Relaxed structures: NbSe2Br2

In NbSe2Br2, a fraction x of the Se atoms was replaced by S. Every composition used one cell of 10 atoms with 4 of these sites, and the atoms and the lattice relaxed.

NbS2Br2 (C2/m), relaxed in PBE+D3(BJ):
{"group": "C2/m", "cell": {"a": 6.544, "b": 11.333, "c": 6.864, "beta": 110.24}, "sites": [["Br", "8j", 0.2304, 0.2031, 0.7617], ["Nb", "4g", 0, 0.1262, 0], ["S", "4i", 0.1428, 0, 0.3161], ["S", "4i", 0.1707, 0.5, 0.8654]]}
